Relaxed structures: In3P2As

In In3P2As, one P atom in 8 was replaced by C, Si or Se. All runs used one cell of 24 atoms, in which the atoms and the lattice relaxed.

In3P2As (P-3m1), relaxed in PBEsol (GPAW):
{"group": "P-3m1", "cell": {"a": 3.889, "c": 9.607}, "sites": [["As", "1a", 0, 0, 0], ["In", "1b", 0, 0, 0.5], ["In", "2d", "1/3", "2/3", 0.822], ["P", "2d", "1/3", "2/3", 0.336]]}

In3P2As (P-3m1), relaxed in AM05 (VASP):
{"group": "P-3m1", "cell": {"a": 3.895, "c": 9.635}, "sites": [["As", "1a", 0, 0, 0], ["In", "1b", 0, 0, 0.5], ["In", "2d", "1/3", "2/3", 0.8215], ["P", "2d", "1/3", "2/3", 0.3361]]}

C substituting for P in In3P2As (P-3m1), 1 in 8, relaxed in r2SCAN (VASP):
{"group": "P3m1", "cell": {"a": 7.753, "c": 9.692}, "sites": [["As", "1c", "2/3", "1/3", 0.0131], ["As", "3d", 0.1639, 0.3279, 0.9949], ["C", "1a", 0, 0, 0.6621], ["In", "1a", 0, 0, 0.1775], ["In", "1b", "1/3", "2/3", 0.8237], ["In", "1c", "2/3", "1/3", 0.4986], ["In", "3d", 0.001, 0.5005, 0.18], ["In", "3d", 0.1508, 0.3016, 0.515], ["In", "3d", 0.2998, 0.1499, 0.8053], ["P", "1b", "1/3", "2/3", 0.3255], ["P", "3d", 0.0001, 0.5, 0.6642], ["P", "3d", 0.3285, 0.1643, 0.3405]]}

C substituting for P in In3P2As (P-3m1), 1 in 8, relaxed in PBEsol (GPAW):
{"group": "P3m1", "cell": {"a": 7.695, "c": 9.557}, "sites": [["As", "1c", "2/3", "1/3", 0.0025], ["As", "3d", 0.1653, 0.3307, 0.9977], ["C", "1a", 0, 0, 0.6627], ["In", "1a", 0, 0, 0.1777], ["In", "1b", "1/3", "2/3", 0.8226], ["In", "1c", "2/3", "1/3", 0.4992], ["In", "3d", 0.0014, 0.5007, 0.18], ["In", "3d", 0.1524, 0.3048, 0.5136], ["In", "3d", 0.302, 0.151, 0.8064], ["P", "1b", "1/3", "2/3", 0.3349], ["P", "3d", 0, 0.5, 0.664], ["P", "3d", 0.3307, 0.1653, 0.3384]]}

Si substituting for P in In3P2As (P-3m1), 1 in 8, relaxed in r2SCAN (VASP):
{"group": "P3m1", "cell": {"a": 7.87, "c": 9.675}, "sites": [["As", "1c", "2/3", "1/3", 0.9965], ["As", "3d", 0.1682, 0.3364, 0.0012], ["In", "1a", 0, 0, 0.1769], ["In", "1b", "1/3", "2/3", 0.8209], ["In", "1c", "2/3", "1/3", 0.5006], ["In", "3d", 0.1688, 0.3376, 0.4978], ["In", "3d", 0.3387, 0.1694, 0.8266], ["In", "3d", 0.5002, 0.0003, 0.1767], ["P", "1b", "1/3", "2/3", 0.3393], ["P", "3d", 0.3351, 0.1676, 0.3338], ["P", "3d", 0.5001, 0.0003, 0.6639], ["Si", "1a", 0, 0, 0.6657]]}

Si substituting for P in In3P2As (P-3m1), 1 in 8, relaxed in PBEsol (GPAW):
{"group": "P3m1", "cell": {"a": 7.807, "c": 9.587}, "sites": [["As", "1c", "2/3", "1/3", 0.9978], ["As", "3d", 0.1676, 0.3352, 0.0006], ["In", "1a", 0, 0, 0.1775], ["In", "1b", "1/3", "2/3", 0.8208], ["In", "1c", "2/3", "1/3", 0.5005], ["In", "3d", 0.1685, 0.337, 0.498], ["In", "3d", 0.3381, 0.169, 0.8256], ["In", "3d", 0.5001, 0.0002, 0.1772], ["P", "1b", "1/3", "2/3", 0.338], ["P", "3d", 0.3346, 0.1673, 0.3349], ["P", "3d", 0.5, 0, 0.6637], ["Si", "1a", 0, 0, 0.6655]]}

Se substituting for P in In3P2As (P-3m1), 1 in 8, relaxed in r2SCAN (VASP):
{"group": "P3m1", "cell": {"a": 7.863, "c": 9.746}, "sites": [["As", "1c", "2/3", "1/3", 0.0087], ["As", "3d", 0.1656, 0.3311, 0.9977], ["In", "1a", 0, 0, 0.1774], ["In", "1b", "1/3", "2/3", 0.8223], ["In", "1c", "2/3", "1/3", 0.4985], ["In", "3d", 0.1714, 0.3427, 0.494], ["In", "3d", 0.3456, 0.1728, 0.8294], ["In", "3d", 0.5002, 0.0004, 0.1768], ["P", "1b", "1/3", "2/3", 0.3301], ["P", "3d", 0.3314, 0.1657, 0.3376], ["P", "3d", 0.5001, 0.0003, 0.664], ["Se", "1a", 0, 0, 0.6642]]}

Se substituting for P in In3P2As (P-3m1), 1 in 8, relaxed in PBEsol (GPAW):
{"group": "P3m1", "cell": {"a": 7.798, "c": 9.678}, "sites": [["As", "1c", "2/3", "1/3", 0.0095], ["As", "3d", 0.1657, 0.3314, 0.9978], ["In", "1a", 0, 0, 0.1777], ["In", "1b", "1/3", "2/3", 0.8218], ["In", "1c", "2/3", "1/3", 0.4986], ["In", "3d", 0, 0.5, 0.1776], ["In", "3d", 0.1713, 0.3426, 0.4943], ["In", "3d", 0.3458, 0.1729, 0.8286], ["P", "1b", "1/3", "2/3", 0.3301], ["P", "3d", 0.3315, 0.1658, 0.3374], ["P", "3d", 0.5001, 0.0003, 0.6637], ["Se", "1a", 0, 0, 0.6644]]}

Se substituting for P in In3P2As (P-3m1), 1 in 8, relaxed in AM05 (VASP):
{"group": "P3m1", "cell": {"a": 7.805, "c": 9.698}, "sites": [["As", "1c", "2/3", "1/3", 0.0096], ["As", "3d", 0.1657, 0.3314, 0.9978], ["In", "1a", 0, 0, 0.1781], ["In", "1b", "1/3", "2/3", 0.8211], ["In", "1c", "2/3", "1/3", 0.4986], ["In", "3d", 0.1715, 0.343, 0.4941], ["In", "3d", 0.3463, 0.1732, 0.8284], ["In", "3d", 0.5001, 0.0001, 0.178], ["P", "1b", "1/3", "2/3", 0.33], ["P", "3d", 0.3316, 0.1658, 0.3375], ["P", "3d", 0.5001, 0.0003, 0.6636], ["Se", "1a", 0, 0, 0.6643]]}
